Magnetic moments of BaMn2Sb2O7 (C2)

The starting structure is that of BaSb2Al2O7 (R32), with Al replaced by Mn.

VASP relaxed the atoms and the lattice in PBE+U, with PBE PAW potentials (O, Mn_pv, Sb, Ba_sv_GW), a 520 eV cutoff, Gaussian smearing of 0.05 eV, U = 3.9 eV on Mn d and 5×5×5 k-points along the computed cell's own vectors. r2SCAN was run once at that geometry, with no U, from the same starting spins. The spins are collinear and spin–orbit coupling is left out, so no moment has an orbital part. An atom's moment is the part within a sphere round it, so the atoms' moments needn't add up to the cell's. In a test, such moments on V to Ni lay typically 0.2 to 0.4 μB from measured ordered moments. In a test, a search of spin orders like the one below ended with antiparallel spins for three in four known antiferromagnets, and with parallel ones for seven in eight ferromagnets.

Computing times, on virtual CPUs of a shared Intel Xeon server
Method | k-points | Work | Runs | Total CPU time
PBE+U (VASP) | 5×5×5 | 1 cell of 12 atoms, relaxed | 33 | 15 h
r2SCAN (VASP) | 5×5×5 | 1 cell of 12 atoms, fixed geometry | 1 | 68 min
A total includes any relaxation, mostly from another method's geometry, and further runs for band edges, spin states, other properties or references, whose cells and meshes can differ.

The PBE+U formation energy is against the pure elements, each relaxed by the same method but with no U on Mn. It includes the fitted corrections of Wang et al. (2021) that the Materials Project uses: −0.687 eV for each O and −1.668 eV for each Mn. In a test on known compounds, such values lay typically 0.05 eV per atom from measured enthalpies, and over 0.18 in one case of ten. It doesn't show whether the crystal is stable against other compounds.

The crystal is monoclinic, C2 (No. 5), with a = 10.591 Å, b = 4.961 Å, c = 8.617 Å, β = 113.7°. These and the sites are of the conventional cell, and the computed one has 12 atoms.

Element | Site | Position | Spin moment in PBE+U (μB) | Spin moment in r2SCAN (μB)
O | 4c | 0.4309, 0.4483, 0.2958 | −0.01 | 0.03
O | 4c | 0.1362, 0.3422, 0.2917 | 0.00 | 0.04
O | 4c | 0.2486, 0.8602, 0.2505 | −0.03 | 0.01
O | 2a | 0, 0.7775, 0 | 0.01 | 0.07
Mn | 4c | 0.0703, 0.9826, 0.2096 | 3.80 | 3.63
Sb | 4c | 0.2265, 0.4954, 0.1445 | 0.02 | 0.03
Ba | 2b | 0, 0.4574, 1/2 | 0.00 | 0.00

Net spin moment of the 12-atom cell: PBE+U gives 8.00 μB, r2SCAN gives 8.00 μB
Formation energy: PBE+U gives −2.055 eV/atom
Volume: PBE+U gives 17.27 Å³ per atom

In PBE+U the state given has parallel spins, and a gap at the computed k-points. Its spins started with sizes of 5 μB on Mn. The crystal was first relaxed from a start with parallel spins, and two other patterns of signs were then tried at that geometry. The first state was taken further. The nearest other had antiparallel spins that cancel, and lay 2 meV per atom of Mn above it. So small a difference leaves the true order open. While the symmetry was kept, the lowest of these states had partly filled d levels and no gap. So it was relaxed again with no symmetry, which lets the d orbitals fill otherwise. That lowered it by 38 meV per atom, and gave the structure and values here. The orders weren't compared again. Any distortions of under 0.02 Å were then averaged out. The crystal started in the space group R32 and ended in C2. That change may belong to this one state at 0 K, and need not be seen in a sample.